Relaxed structures: LiSr2SiO4F

In LiSr2SiO4F, one Li atom in 4 was replaced by Na, Zn or Pt. All runs used one cell of 36 atoms, in which the atoms and the lattice relaxed.

LiSr2SiO4F (P21/m), relaxed in HSE06:
{"group": "P2_1/m", "cell": {"a": 6.565, "b": 5.415, "c": 6.929, "beta": 112.2}, "sites": [["F", "2a", 0, 0, 0], ["Li", "2e", 0.1515, 0.25, 0.883], ["O", "2e", 0.3416, 0.75, 0.4313], ["O", "2e", 0.4042, 0.25, 0.157], ["O", "4f", 0.2239, 0.5078, 0.7112], ["Si", "2e", 0.3462, 0.75, 0.6655], ["Sr", "2e", 0.1598, 0.25, 0.3749], ["Sr", "2e", 0.3628, 0.75, 0.1006]]}

LiSr2SiO4F (P21/m), relaxed in r2SCAN+D3(BJ):
{"group": "P2_1/m", "cell": {"a": 6.51, "b": 5.375, "c": 6.913, "beta": 112.68}, "sites": [["F", "2a", 0, 0, 0], ["Li", "2e", 0.1457, 0.25, 0.8802], ["O", "2e", 0.3396, 0.75, 0.43], ["O", "2e", 0.4027, 0.25, 0.1553], ["O", "4f", 0.2221, 0.5061, 0.7111], ["Si", "2e", 0.3446, 0.75, 0.6649], ["Sr", "2e", 0.1607, 0.25, 0.3725], ["Sr", "2e", 0.3655, 0.75, 0.0999]]}

Na substituting for Li in LiSr2SiO4F (P21/m), 1 in 4, relaxed in HSE06:
36
Lattice="-3.9555 0 -6.4119 6.6092 5.4797 -0.0113 6.6092 -5.4797 -0.0113" pbc="T T T"
F 9.191 0.072 -6.265
F 2.581 2.668 -6.254
Sr -1.829 1.339 -5.774
Sr 4.78 1.401 -5.786
Li 1.301 1.37 -5.668
Li 7.91 1.37 -5.679
O 4.873 -1.37 -5.432
O 4.906 4.11 -5.291
O 0.439 -2.684 -4.579
O 6.952 -2.688 -4.561
O 0.439 -0.055 -4.579
O 6.952 -0.052 -4.561
Si 6.034 -1.37 -4.282
Si -0.465 -1.37 -4.214
Sr 2.672 4.11 -4.06
Sr 2.726 -1.37 -4.037
O 3.92 -4.195 -3.619
O 3.92 1.455 -3.619
O 5.436 -1.37 -2.784
O 5.751 4.11 -2.65
Sr 6.528 -4.056 -2.451
Sr 6.528 1.317 -2.451
Si 9.832 1.323 -2.18
Si 3.223 1.417 -2.168
O 2.282 -2.852 -1.967
O 2.282 0.112 -1.967
O 8.905 0.011 -1.897
O 2.295 2.729 -1.886
Na 1.052 -1.37 -0.975
O 4.342 1.382 -0.977
O 10.951 1.358 -0.988
Li 7.915 -1.37 -0.771
Sr 11.005 -1.37 -0.681
Sr 4.469 -1.37 -0.638
F 6.621 -2.731 -0.07
F 6.621 -0.009 -0.07

Na substituting for Li in LiSr2SiO4F (P21/m), 1 in 4, relaxed in PBEsol:
36
Lattice="-3.9015 0 -6.3719 6.554 5.4481 -0.0329 6.554 -5.4481 -0.0329" pbc="T T T"
F 9.14 0.07 -6.268
F 2.587 2.654 -6.235
Sr -1.784 1.336 -5.756
Sr 4.77 1.388 -5.789
Li 7.889 1.369 -5.662
Li 1.335 1.355 -5.629
O 4.842 -1.362 -5.436
O 4.873 4.086 -5.319
O 0.457 -2.683 -4.551
O 6.927 -2.686 -4.562
O 0.457 -0.041 -4.551
O 6.927 -0.038 -4.562
Si 6.005 -1.362 -4.276
Si -0.456 -1.362 -4.193
Sr 2.68 4.086 -4.054
Sr 2.718 -1.362 -4.04
O 3.91 -4.185 -3.634
O 3.91 1.461 -3.634
O 5.402 -1.362 -2.769
O 5.679 4.086 -2.646
Sr 6.475 -4.034 -2.457
Sr 6.475 1.309 -2.457
Si 9.757 1.313 -2.21
Si 3.203 1.411 -2.177
O 2.265 -2.818 -1.98
O 2.265 0.094 -1.98
O 8.814 0.003 -1.918
O 2.26 2.721 -1.885
O 10.876 1.349 -1.008
O 4.322 1.376 -0.975
Na 7.582 4.086 -1.021
Li 7.824 -1.362 -0.812
Sr 10.91 -1.362 -0.697
Sr 4.414 -1.362 -0.646
F 6.558 -2.716 -0.077
F 6.558 -0.008 -0.077

Na substituting for Li in LiSr2SiO4F (P21/m), 1 in 4, relaxed in r2SCAN:
36
Lattice="-3.918 0 -6.3863 6.5901 5.4614 -0.0381 6.5901 -5.4614 -0.0381" pbc="T T T"
F 9.192 0.071 -6.313
F 2.602 2.66 -6.274
Sr -1.787 1.338 -5.761
Sr 4.803 1.392 -5.799
Li 1.342 1.359 -5.652
Li 7.932 1.372 -5.69
O 4.884 -1.365 -5.446
O 4.907 4.096 -5.324
O 0.452 -2.682 -4.574
O 6.966 -2.685 -4.586
O 0.452 -0.048 -4.574
O 6.966 -0.046 -4.586
Si 6.049 -1.365 -4.298
Si -0.451 -1.365 -4.211
Sr 2.738 -1.365 -4.062
Sr 2.697 4.096 -4.066
O 3.896 -4.19 -3.64
O 3.896 1.459 -3.64
O 5.455 -1.365 -2.796
O 5.731 4.096 -2.675
Sr 6.518 -4.045 -2.455
Sr 6.518 1.314 -2.455
Si 9.805 1.319 -2.218
Si 3.215 1.412 -2.179
O 2.286 -2.829 -1.97
O 2.286 0.099 -1.97
O 8.87 0.014 -1.918
O 2.279 2.717 -1.88
O 4.344 1.378 -0.996
O 10.934 1.353 -1.034
Na 7.636 4.096 -1.022
Li 7.88 -1.365 -0.81
Sr 4.435 -1.365 -0.663
Sr 10.984 -1.365 -0.712
F 6.596 -2.721 -0.077
F 6.596 -0.01 -0.077

Na substituting for Li in LiSr2SiO4F (P21/m), 1 in 4, relaxed in r2SCAN+D3(BJ):
36
Lattice="-3.883 0 -6.3505 6.5524 5.4332 -0.0509 6.5524 -5.4332 -0.0509" pbc="T T T"
F 9.153 0.072 -6.303
F 2.601 2.645 -6.252
Sr 4.793 1.384 -5.787
Sr -1.759 1.333 -5.736
Li 7.908 1.366 -5.672
Li 1.356 1.351 -5.621
O 4.867 -1.358 -5.437
O 4.889 4.075 -5.323
O 0.464 -2.673 -4.55
O 6.943 -2.676 -4.578
O 0.464 -0.044 -4.55
O 6.943 -0.041 -4.578
Si 6.029 -1.358 -4.289
Si -0.439 -1.358 -4.191
Sr 2.736 -1.358 -4.053
Sr 2.698 4.075 -4.055
O 3.877 -4.168 -3.638
O 3.877 1.452 -3.638
O 5.433 -1.358 -2.789
O 5.692 4.075 -2.673
Sr 6.483 -4.023 -2.45
Sr 6.483 1.307 -2.45
Si 9.75 1.312 -2.23
Si 3.198 1.405 -2.179
O 2.274 -2.808 -1.965
O 2.274 0.092 -1.965
O 8.813 0.011 -1.928
O 2.261 2.706 -1.877
O 10.877 1.343 -1.047
O 4.324 1.373 -0.996
Na 7.583 4.075 -1.039
Li 7.824 -1.358 -0.829
Sr 4.4 -1.358 -0.668
Sr 10.918 -1.358 -0.726
F 6.557 -2.706 -0.089
F 6.557 -0.01 -0.089

Zn substituting for Li in LiSr2SiO4F (P21/m), 1 in 4, spin-polarized, relaxed in HSE06:
36
Lattice="-3.9795 0 -6.4746 6.6071 5.4912 0.0143 6.6071 -5.4912 0.0143" pbc="T T T"
F 9.249 0.112 -6.078
F 2.641 2.633 -6.093
Sr 4.765 1.31 -5.789
Sr -1.842 1.435 -5.804
O -1.63 -1.373 -5.667
Li 1.286 1.374 -5.674
Li 7.893 1.372 -5.66
O 4.84 -1.373 -5.44
O 6.92 -2.703 -4.604
O 6.92 -0.043 -4.604
O 0.34 -0.06 -4.539
O 6.947 2.806 -4.525
Si -0.623 -1.373 -4.358
Si 6.028 -1.373 -4.314
Sr 2.68 -1.373 -4.05
Sr 2.726 4.118 -4.016
O 3.853 -4.05 -3.628
O 3.853 1.305 -3.628
O 5.073 4.118 -3.017
O 5.498 -1.373 -2.788
Sr 6.523 -4.034 -2.478
Sr 6.523 1.289 -2.478
Si 9.844 1.346 -2.134
Si 3.237 1.4 -2.148
O 2.367 -2.793 -1.852
O 2.367 0.048 -1.852
O 8.84 0.085 -1.885
O 2.233 2.661 -1.899
Zn 1.22 -1.373 -0.981
O 11 1.286 -0.978
O 4.393 1.46 -0.992
Li 7.945 -1.373 -0.751
Sr 4.605 4.118 -0.673
Sr 4.522 -1.373 -0.649
F 6.591 -2.719 -0.004
F 6.591 -0.026 -0.004

Zn substituting for Li in LiSr2SiO4F (P21/m), 1 in 4, spin-polarized, relaxed in PBEsol:
36
Lattice="-3.9288 0 -6.431 6.5545 5.4536 -0.0053 6.5545 -5.4536 -0.0053" pbc="T T T"
F 9.19 0.1 -6.095
F 2.635 2.627 -6.09
Sr 4.756 1.309 -5.792
Sr -1.799 1.418 -5.787
O -1.624 -1.363 -5.629
Li 1.311 1.35 -5.631
Li 7.866 1.377 -5.636
O 4.813 -1.363 -5.444
O 6.899 -2.698 -4.593
O 6.899 -0.029 -4.593
O 0.364 -0.046 -4.515
O 6.919 2.772 -4.52
Si -0.603 -1.363 -4.318
Si 5.998 -1.363 -4.302
Sr 2.682 -1.363 -4.043
Sr 2.719 4.09 -4.012
O 3.846 -4.035 -3.643
O 3.846 1.309 -3.643
O 5.045 4.09 -2.982
O 5.453 -1.363 -2.77
Sr 6.474 -4.013 -2.475
Sr 6.474 1.287 -2.475
Si 9.774 1.331 -2.162
Si 3.219 1.396 -2.157
O 2.351 -2.757 -1.867
O 2.351 0.03 -1.867
O 8.758 0.07 -1.905
O 2.203 2.657 -1.9
Zn 1.178 -1.363 -0.998
O 10.925 1.278 -0.99
O 4.37 1.449 -0.984
Li 7.857 -1.363 -0.788
Sr 4.467 -1.363 -0.65
Sr 4.558 4.09 -0.657
F 6.537 -2.705 -0.017
F 6.537 -0.021 -0.017

Zn substituting for Li in LiSr2SiO4F (P21/m), 1 in 4, spin-polarized, relaxed in r2SCAN:
36
Lattice="-3.9486 0 -6.4522 6.5891 5.4689 -0.0063 6.5891 -5.4689 -0.0063" pbc="T T T"
F 9.236 0.108 -6.127
F 2.646 2.626 -6.121
Sr 4.782 1.315 -5.801
Sr -1.807 1.42 -5.795
O -1.635 -1.367 -5.652
Li 1.316 1.359 -5.656
Li 7.905 1.376 -5.662
O 4.855 -1.367 -5.452
O 6.936 -2.697 -4.609
O 6.936 -0.038 -4.609
O 6.938 2.788 -4.552
O 0.349 -0.054 -4.545
Si -0.613 -1.367 -4.351
Si 6.039 -1.367 -4.32
Sr 2.697 -1.367 -4.064
Sr 2.728 4.102 -4.029
O 3.833 -4.043 -3.645
O 3.833 1.309 -3.645
O 5.078 4.102 -3.02
O 5.496 -1.367 -2.795
Sr 6.518 -4.032 -2.471
Sr 6.518 1.298 -2.471
Si 9.821 1.338 -2.163
Si 3.232 1.396 -2.156
O 2.361 -2.778 -1.857
O 2.361 0.043 -1.857
O 8.823 0.074 -1.895
O 2.234 2.66 -1.889
Zn 1.192 -1.367 -1.002
O 10.981 1.292 -1.008
O 4.392 1.443 -1.002
Li 7.914 -1.367 -0.78
Sr 4.498 -1.367 -0.66
Sr 4.582 4.102 -0.674
F 6.577 -2.71 -0.014
F 6.577 -0.025 -0.014

Zn substituting for Li in LiSr2SiO4F (P21/m), 1 in 4, spin-polarized, relaxed in r2SCAN+D3(BJ):
36
Lattice="-3.9178 0 -6.4171 6.5536 5.4401 -0.016 6.5536 -5.4401 -0.016" pbc="T T T"
F 9.195 0.108 -6.125
F 2.641 2.612 -6.109
Sr 4.775 1.311 -5.786
Sr -1.779 1.409 -5.77
O -1.625 -1.36 -5.625
Li 1.327 1.347 -5.623
Li 7.88 1.373 -5.639
O 4.844 -1.36 -5.444
O 6.918 -2.687 -4.592
O 6.918 -0.033 -4.592
O 0.358 -0.049 -4.525
O 6.912 2.769 -4.541
Si -0.603 -1.36 -4.328
Si 6.02 -1.36 -4.305
Sr 2.697 -1.36 -4.052
Sr 2.717 4.08 -4.02
O 3.814 -4.023 -3.642
O 3.814 1.303 -3.642
O 5.053 4.08 -3.008
O 5.465 -1.36 -2.787
Sr 6.487 -4.017 -2.459
Sr 6.487 1.297 -2.459
Si 9.769 1.33 -2.17
Si 3.216 1.39 -2.154
O 2.343 -2.762 -1.856
O 2.343 0.042 -1.856
O 8.776 0.066 -1.898
O 2.223 2.654 -1.882
Zn 1.167 -1.36 -1.01
O 10.925 1.289 -1.015
O 4.372 1.431 -0.999
Li 7.864 -1.36 -0.792
Sr 4.469 -1.36 -0.66
Sr 4.542 4.08 -0.674
F 6.544 -2.695 -0.021
F 6.544 -0.025 -0.021

Pt substituting for Li in LiSr2SiO4F (P21/m), 1 in 4, spin-polarized, relaxed in HSE06:
36
Lattice="-4.0581 0.0468 -6.5847 6.7311 5.461 -0.0204 6.7629 -5.4997 0.0375" pbc="T T T"
F 9.193 0.155 -6.156
F 2.573 -0.03 -6.134
Sr 4.664 1.29 -5.909
Sr 4.774 -3.969 -5.822
Li 1.182 1.376 -5.825
Li 7.794 1.328 -5.717
O 5.031 -1.417 -5.612
O 4.782 3.716 -5.26
O 0.588 -2.435 -4.813
O -0.068 0.137 -4.802
O 7.228 -2.54 -4.712
O 6.898 0.082 -4.52
Si 6.143 -1.353 -4.399
Si -0.564 -1.35 -4.396
Sr 9.381 -1.231 -4.056
Sr 2.894 -1.237 -4.013
O 3.986 1.136 -3.664
O 3.885 -4.376 -3.592
O 5.436 -1.641 -2.975
O 5.817 4.023 -2.835
Sr 6.51 -4.14 -2.567
Sr 6.679 1.597 -2.529
O 2.354 -2.723 -2.157
Si 9.929 1.328 -2.167
Si 3.312 1.382 -2.226
O 2.06 0.273 -2.135
O 2.692 2.867 -2.012
O 8.8 0.183 -1.837
O 4.401 1.176 -1.034
O 11.04 1.306 -0.967
Li 8.371 -1.476 -0.893
Sr 4.748 4.03 -0.679
Sr 4.972 -1.405 -0.634
Pt 2.074 -1.176 -0.607
F 7.012 -2.76 -0.486
F 6.594 2.504 -0.073

Pt substituting for Li in LiSr2SiO4F (P21/m), 1 in 4, spin-polarized, relaxed in PBEsol:
36
Lattice="-4.0048 0.0458 -6.5475 6.6506 5.4189 -0.0247 6.691 -5.4685 0.026" pbc="T T T"
F 2.614 -0.044 -6.203
F 9.109 0.081 -6.169
Sr 4.677 1.304 -5.893
Sr 4.781 -3.976 -5.822
Li 1.221 1.368 -5.783
Li 7.797 1.336 -5.714
O 4.983 -1.399 -5.601
O 4.687 3.739 -5.226
O 0.562 -2.457 -4.78
O 0.012 0.139 -4.761
O 7.162 -2.557 -4.69
O 6.871 0.085 -4.505
Si -0.553 -1.331 -4.353
Si 6.091 -1.346 -4.374
Sr 2.867 -1.244 -4.063
Sr 9.265 -1.225 -4.023
O 3.942 1.142 -3.674
O 3.878 -4.333 -3.616
O 5.383 -1.618 -2.937
O 5.708 4 -2.799
Sr 6.472 -4.098 -2.538
Sr 6.59 1.574 -2.507
O 2.299 -2.69 -2.206
O 2.025 0.188 -2.168
Si 9.833 1.327 -2.189
Si 3.244 1.351 -2.23
O 2.53 2.803 -1.996
O 8.719 0.162 -1.844
O 4.339 1.189 -1.023
O 10.941 1.331 -0.978
Li 8.193 -1.448 -0.855
Sr 4.671 4.001 -0.658
Sr 4.882 -1.396 -0.626
Pt 2.041 -1.212 -0.605
F 6.874 -2.793 -0.359
F 6.527 2.484 -0.08

Pt substituting for Li in LiSr2SiO4F (P21/m), 1 in 4, spin-polarized, relaxed in r2SCAN:
36
Lattice="-4.0021 0.0589 -6.5469 6.6594 5.4326 -0.0436 6.7139 -5.4998 0.0199" pbc="T T T"
F 2.645 -0.02 -6.294
F 9.169 0.088 -6.212
Sr 4.724 1.323 -5.904
Sr 4.843 -3.975 -5.814
Li 1.231 1.381 -5.807
Li 7.856 1.342 -5.74
O 4.996 -1.381 -5.591
O 4.717 3.769 -5.247
O 0.536 -2.499 -4.769
O 0.067 0.093 -4.768
O 7.132 -2.594 -4.71
O 6.93 0.052 -4.548
Si 6.117 -1.347 -4.388
Si -0.545 -1.349 -4.347
Sr 2.845 -1.264 -4.113
Sr 9.305 -1.275 -4.06
O 3.936 1.2 -3.687
O 3.925 -4.352 -3.61
O 5.443 -1.565 -2.936
O 5.723 4.008 -2.82
Sr 6.529 -4.114 -2.53
Sr 6.603 1.538 -2.503
O 2.344 -2.729 -2.203
O 2.045 0.176 -2.218
Si 9.881 1.312 -2.215
Si 3.229 1.358 -2.25
O 2.467 2.776 -1.994
O 8.794 0.135 -1.863
O 4.316 1.204 -1.042
O 10.984 1.331 -1.006
Li 8.188 -1.45 -0.851
Sr 4.657 4.039 -0.678
Sr 4.865 -1.414 -0.635
Pt 2.008 -1.195 -0.628
F 6.872 -2.796 -0.278
F 6.52 2.512 -0.046
